Cubic Mg4PtAu3Sb4 from first principles

This crystal was modelled from MgPtSb (F-43m) by replacing 75% of the Pt by Au in an ordered pattern.

Method
The geometry is from r2SCAN (VASP, 450 eV cutoff) under symmetry constraints. Values from PBEsol (VASP) follow a separate relaxation.

Computing times, on virtual CPUs of a shared Intel Xeon server
Method | k-points | One run
r2SCAN (VASP) | 5×5×5 | 2.9 min on 1 CPU
PBEsol (VASP) | 5×5×5 | 79 s on 1 CPU
One run is the wall time to compute the 12-atom cell from scratch, at fixed geometry with those k-points, plus any analysis of its bands, orbitals and charges, which differs between methods.

r2SCAN: This metal's shear constants change too much with the k-mesh or smearing to give. The thermal expansion is from quasi-harmonic theory to first order, for the perfect crystal. Against 74 measured crystals, r2SCAN's mean coefficient was typically 10% off, and one time in ten 30% or more. PBEsol's was no worse, at 9% and 21%. The phonons were computed in supercells, with k-meshes of their own and a smearing of 0.3 eV. The learned potential's expansion is only a rough guide: typically 10% off PBEsol's, and at times a third or more. A metal's electrons add a small part, which the learned potential leaves out. The heat capacity is that of harmonic phonons and any free electrons at the static lattice, with the work of expansion. Against 65 measured crystals, the heat capacity in r2SCAN or PBEsol was typically 1.5% off, and one time in ten 5% or more.

Properties
Property | r2SCAN | PBEsol
Formation energy (eV/atom) | −0.594 | −0.540
Volume per atom (Å³) | 22.03 | 21.82
Mean linear thermal expansion coefficient at 300 K (10⁻⁶/K) | 13.1 | 12.9
Heat capacity at constant pressure at 300 K (J/(K·mol of atoms)) | 24.5 | 24.4

It has no band gap in r2SCAN.

Stability
At 0 K, r2SCAN finds no imaginary vibration at the zone centre. Its r2SCAN energy of mixing from MgPtSb and MgAuSb in the F-43m structure is −28 meV/atom.

Structure
The crystal is cubic (P-43m). Its primitive cell in fractional coordinates:
a, b, c = 6.418, 6.418, 6.418 Å; α, β, γ = 90°, 90°, 90°
Mg 0.9958 0.0042 0.0042
Mg 0.9958 0.4958 0.4958
Mg 0.5042 0.0042 0.4958
Mg 0.5042 0.4958 0.0042
Sb 0.5045 0.4955 0.4955
Sb 0.5045 0.0045 0.0045
Sb 0.9955 0.4955 0.0045
Sb 0.9955 0.0045 0.4955
Au 0.75 0.75 0.75
Au 0.25 0.75 0.25
Au 0.25 0.25 0.75
Pt 0.75 0.25 0.25